Computed properties of Hf3Si3N8 (R-3m)

The starting structure is that of Si3N4 (Fd-3m), with half of the Si replaced by Hf in one ordered arrangement.

How was it computed?
The geometry is from PBE (VASP, 520 eV cutoff) under symmetry constraints. Values from the machine-learned potential PET-OMat-S follow a separate relaxation.

Computing times, on virtual CPUs of a shared server
Method | k-points | One run
PBE (VASP) | 7×7×7 | 5 min on 2 CPUs
rSCAN (VASP) | 7×7×7 | 9.5 min on 4 CPUs
PET-OMat-S | n/a | under 1 s on 1 CPU
One run is the wall time to compute the 14-atom cell from scratch, at fixed geometry with those k-points, plus any analysis of its bands, orbitals and charges, which differs between methods.

A machine-learned potential finds that this structure, once disturbed, distorts and gains at least 94 meV per atom.

Where are the atoms?
{"space_group": "R-3m (No. 166, hexagonal axes)", "abc_angstrom": [6.025, 6.025, 14.668], "angles": [90, 90, 120], "sites": [["N", "18h", 0.1643, 0.3287, 0.0771], ["N", "6c", 0, 0, 0.251], ["Si", "3a", 0, 0, 0], ["Si", "6c", 0, 0, 0.3708], ["Hf", "9d", 0, 0.5, 0.5]]}

What is known of its stability?
At 0 K, PET-OMat-S finds it unstable, with imaginary vibration at the zone centre (down to 86i cm⁻¹).

What does the calculation predict?
Formation energy (eV/atom): PBE gives −1.017, PET-OMat-S gives −1.081
Volume per atom (Å³): PBE gives 10.98, PET-OMat-S gives 10.97
Bulk modulus (GPa): PET-OMat-S gives 231

It has no band gap in PBE, and the states at the Fermi level are mainly N p and Hf d. In GPAW, PBE gives a formation energy of −0.932 eV/atom.